Relaxed structures: Ta6Zn7

The amount of Al in Ta6Zn7 was varied, by putting it in place of one Zn atom (6-fold site) in cells of 52 and 13 atoms. In each cell the atoms and the lattice relaxed.

Ta6Zn7 (R-3m), relaxed in LDA (VASP):
{"group": "R-3m", "cell": {"a": 4.954, "c": 26.95}, "sites": [["Ta", "6c", 0, 0, 0.1648], ["Ta", "6c", 0, 0, 0.3506], ["Ta", "6c", 0, 0, 0.4544], ["Zn", "3a", 0, 0, 0], ["Zn", "18h", 0.0052, 0.5026, 0.4085]]}

Ta6Zn7 (R-3m), relaxed in r2SCAN+D3(BJ)+SOC (our DFT code):
{"group": "R-3m", "cell": {"a": 4.988, "c": 27.167}, "sites": [["Ta", "6c", 0, 0, 0.1648], ["Ta", "6c", 0, 0, 0.3505], ["Ta", "6c", 0, 0, 0.4544], ["Zn", "3a", 0, 0, 0], ["Zn", "18h", 0.0051, 0.5026, 0.4085]]}

Ta6Zn7 (R-3m), relaxed in HSE12s (our DFT code):
{"group": "R-3m", "cell": {"a": 5.045, "c": 27.506}, "sites": [["Ta", "6c", 0, 0, 0.1647], ["Ta", "6c", 0, 0, 0.3507], ["Ta", "6c", 0, 0, 0.4548], ["Zn", "3a", 0, 0, 0], ["Zn", "18h", 0.0055, 0.5028, 0.4086]]}

Ta6Zn7 (R-3m), relaxed in HSE06 (our DFT code):
{"group": "R-3m", "cell": {"a": 5.04, "c": 27.448}, "sites": [["Ta", "6c", 0, 0, 0.1647], ["Ta", "6c", 0, 0, 0.3506], ["Ta", "6c", 0, 0, 0.4547], ["Zn", "3a", 0, 0, 0], ["Zn", "18h", 0.0054, 0.5027, 0.4086]]}

Ta6Zn7 (R-3m), relaxed in rev-vdW-DF2 (CP2K):
{"group": "R-3m", "cell": {"a": 5.037, "c": 27.42}, "sites": [["Ta", "6c", 0, 0, 0.1647], ["Ta", "6c", 0, 0, 0.3506], ["Ta", "6c", 0, 0, 0.4545], ["Zn", "3a", 0, 0, 0], ["Zn", "18h", 0.0054, 0.5027, 0.4088]]}

Al substituting for Zn (6-fold site) in Ta6Zn7 (R-3m), 3.57% Al, relaxed in r2SCAN (our DFT code):
{"group": "R-3m", "cell": {"a": 10.033, "c": 27.336}, "sites": [["Al", "3a", 0, 0, 0], ["Ta", "6c", 0, 0, 0.1652], ["Ta", "6c", 0, 0, 0.3506], ["Ta", "6c", 0, 0, 0.4545], ["Ta", "18h", 0.0002, 0.5001, 0.1649], ["Ta", "18h", 0.0005, 0.5003, 0.4545], ["Ta", "18h", 0.0011, 0.5006, 0.6495], ["Zn", "9e", 0, 0.5, 0], ["Zn", "18h", 0.0821, 0.1641, 0.2582], ["Zn", "18h", 0.0849, 0.1699, 0.0761], ["Zn", "36i", 0.0025, 0.2511, 0.5914]]}

Al substituting for Zn (6-fold site) in Ta6Zn7 (R-3m), 3.57% Al, relaxed in PBEsol (our DFT code):
{"group": "R-3m", "cell": {"a": 9.982, "c": 27.191}, "sites": [["Al", "3a", 0, 0, 0], ["Ta", "6c", 0, 0, 0.1653], ["Ta", "6c", 0, 0, 0.3505], ["Ta", "6c", 0, 0, 0.4545], ["Ta", "18h", 0.0003, 0.5002, 0.1649], ["Ta", "18h", 0.0006, 0.5003, 0.4545], ["Ta", "18h", 0.001, 0.5005, 0.6496], ["Zn", "9e", 0, 0.5, 0], ["Zn", "18h", 0.0821, 0.1642, 0.2582], ["Zn", "18h", 0.0849, 0.1699, 0.0762], ["Zn", "36i", 0.0025, 0.2511, 0.5914]]}

Al substituting for Zn (6-fold site) in Ta6Zn7 (R-3m), 3.57% Al, relaxed in HSE06 (our DFT code):
{"group": "R-3m", "cell": {"a": 10.078, "c": 27.476}, "sites": [["Al", "3a", 0, 0, 0], ["Ta", "6c", 0, 0, 0.1651], ["Ta", "6c", 0, 0, 0.3507], ["Ta", "6c", 0, 0, 0.4547], ["Ta", "18h", 0.0002, 0.5001, 0.1648], ["Ta", "18h", 0.0004, 0.5002, 0.4547], ["Ta", "18h", 0.0017, 0.5009, 0.6495], ["Zn", "9e", 0, 0.5, 0], ["Zn", "18h", 0.082, 0.164, 0.2582], ["Zn", "18h", 0.0849, 0.1698, 0.0762], ["Zn", "36i", 0.0026, 0.2511, 0.5913]]}

Al substituting for Zn (6-fold site) in Ta6Zn7 (R-3m), 14.3% Al, relaxed in r2SCAN (our DFT code):
{"group": "R-3m", "cell": {"a": 5.016, "c": 27.421}, "sites": [["Al", "3a", 0, 0, 0], ["Ta", "6c", 0, 0, 0.1653], ["Ta", "6c", 0, 0, 0.3504], ["Ta", "6c", 0, 0, 0.4548], ["Zn", "18h", 0.0057, 0.5028, 0.4094]]}

Al substituting for Zn (6-fold site) in Ta6Zn7 (R-3m), 14.3% Al, relaxed in PBEsol (our DFT code):
{"group": "R-3m", "cell": {"a": 4.991, "c": 27.284}, "sites": [["Al", "3a", 0, 0, 0], ["Ta", "6c", 0, 0, 0.1653], ["Ta", "6c", 0, 0, 0.3503], ["Ta", "6c", 0, 0, 0.4548], ["Zn", "18h", 0.0057, 0.5029, 0.4096]]}

Al substituting for Zn (6-fold site) in Ta6Zn7 (R-3m), 14.3% Al, relaxed in LDA (VASP):
{"group": "R-3m", "cell": {"a": 4.957, "c": 27.07}, "sites": [["Al", "3a", 0, 0, 0], ["Ta", "6c", 0, 0, 0.1652], ["Ta", "6c", 0, 0, 0.3502], ["Ta", "6c", 0, 0, 0.4547], ["Zn", "18h", 0.0058, 0.5029, 0.4095]]}

Al substituting for Zn (6-fold site) in Ta6Zn7 (R-3m), 14.3% Al, relaxed in r2SCAN+D3(BJ)+SOC (our DFT code):
{"group": "R-3m", "cell": {"a": 4.988, "c": 27.284}, "sites": [["Al", "3a", 0, 0, 0], ["Ta", "6c", 0, 0, 0.1653], ["Ta", "6c", 0, 0, 0.3504], ["Ta", "6c", 0, 0, 0.4547], ["Zn", "18h", 0.0056, 0.5028, 0.4094]]}

Al substituting for Zn (6-fold site) in Ta6Zn7 (R-3m), 14.3% Al, relaxed in HSE12s (our DFT code):
{"group": "R-3m", "cell": {"a": 5.038, "c": 27.617}, "sites": [["Al", "3a", 0, 0, 0], ["Ta", "6c", 0, 0, 0.1652], ["Ta", "6c", 0, 0, 0.3506], ["Ta", "6c", 0, 0, 0.4551], ["Zn", "18h", 0.0058, 0.5029, 0.4095]]}

Al substituting for Zn (6-fold site) in Ta6Zn7 (R-3m), 14.3% Al, relaxed in HSE06 (our DFT code):
{"group": "R-3m", "cell": {"a": 5.035, "c": 27.56}, "sites": [["Al", "3a", 0, 0, 0], ["Ta", "6c", 0, 0, 0.1652], ["Ta", "6c", 0, 0, 0.3505], ["Ta", "6c", 0, 0, 0.455], ["Zn", "18h", 0.0057, 0.5028, 0.4095]]}

Al substituting for Zn (6-fold site) in Ta6Zn7 (R-3m), 14.3% Al, relaxed in rev-vdW-DF2 (CP2K):
{"group": "R-3m", "cell": {"a": 5.035, "c": 27.535}, "sites": [["Al", "3a", 0, 0, 0], ["Ta", "6c", 0, 0, 0.1652], ["Ta", "6c", 0, 0, 0.3504], ["Ta", "6c", 0, 0, 0.4548], ["Zn", "18h", 0.0058, 0.5029, 0.4093]]}
